CrNiSiO5 (C2/c)

The starting structure is that of NiCrPO5 (C2/c), with P replaced by Si.

VASP relaxed the atoms and the lattice in PBE+U, with PBE PAW potentials (O, Si, Cr_pv, Ni_pv), a 520 eV cutoff, Gaussian smearing of 0.05 eV, U = 3.7 eV on Cr d, U = 6.2 eV on Ni d and 5×5×4 k-points along the computed cell's own vectors. r2SCAN was run once at that geometry, with no U, from the same starting spins. Its potential for Cr has the 3p shell in the core. The spins are collinear and spin–orbit coupling is left out, so no moment has an orbital part. An atom's moment is the part within a sphere round it, so the atoms' moments needn't add up to the cell's. In a test, such moments on V to Ni lay typically 0.2 to 0.4 μB from measured ordered moments. In a test, a search of spin orders like the one below ended with antiparallel spins for three in four known antiferromagnets, and with parallel ones for seven in eight ferromagnets.

Computing times, on virtual CPUs of a shared Intel Xeon server
Method | k-points | Work | Runs | Total CPU time
PBE+U (VASP) | 5×5×4 | 1 cell of 16 atoms, relaxed | 14 | 13 h
r2SCAN (VASP) | 5×5×4 | 1 cell of 16 atoms, fixed geometry | 1 | 37 min
A total includes any relaxation, mostly from another method's geometry, and further runs for band edges, spin states, other properties or references, whose cells and meshes can differ.

The PBE+U formation energy is against the pure elements, each relaxed by the same method but with no U on Cr or Ni. It includes the fitted corrections of Wang et al. (2021) that the Materials Project uses: −0.687 eV for each O, −1.999 eV for each Cr and −2.541 eV for each Ni. In a test on known compounds, such values lay typically 0.05 eV per atom from measured enthalpies, and over 0.18 in one case of ten. It doesn't show whether the crystal is stable against other compounds.

Property | Method and value
Net spin moment of the 16-atom cell | PBE+U gives 8.00 μB, r2SCAN gives 8.00 μB
Formation energy | PBE+U gives −2.254 eV/atom
Volume | PBE+U gives 11.06 Å³ per atom

In PBE+U the state given has parallel spins, and a gap at the computed k-points. Its spins started with sizes of 4 μB on Cr and 3 μB on Ni. The crystal was first relaxed from a start with parallel spins, and two other patterns of signs were then tried at that geometry. The first state is the one given. The nearest other had antiparallel spins that cancel, and lay 19 meV per atom of Cr or Ni above it. An order that wasn't tried may lie lower. The relaxation kept the symmetry of the atoms and their starting spins. Any distortions of under 0.02 Å were then averaged out.

The crystal is monoclinic (C2/c). Its 16-atom cell in POSCAR format:
CrNiSiO5
1.0
3.7301 -3.8433 -0.007
3.7301 3.8433 -0.007
-3.7076 0 6.1776
O Si Cr Ni
10 2 2 2
Direct
0.3484 0.6516 0.75
0.6516 0.3484 0.25
0.8324 0.3366 0.6321
0.3366 0.8324 0.1321
0.1676 0.6634 0.3679
0.6634 0.1676 0.8679
0.8001 0.8065 0.0836
0.8065 0.8001 0.5836
0.1999 0.1935 0.9164
0.1935 0.1999 0.4164
0.1189 0.8811 0.25
0.8811 0.1189 0.75
0 0.5 0.5
0.5 0 0
0.5 0.5 0
0.5 0.5 0.5

Spin moments in μB, in the same order of atoms:
PBE+U: −0.05 −0.05 −0.02 −0.02 −0.02 −0.02 0.01 0.01 0.01 0.01 0.01 0.01 2.23 2.23 1.78 1.78
r2SCAN: −0.04 −0.04 0.01 0.01 0.01 0.01 0.03 0.03 0.03 0.03 0.01 0.01 2.30 2.30 1.56 1.56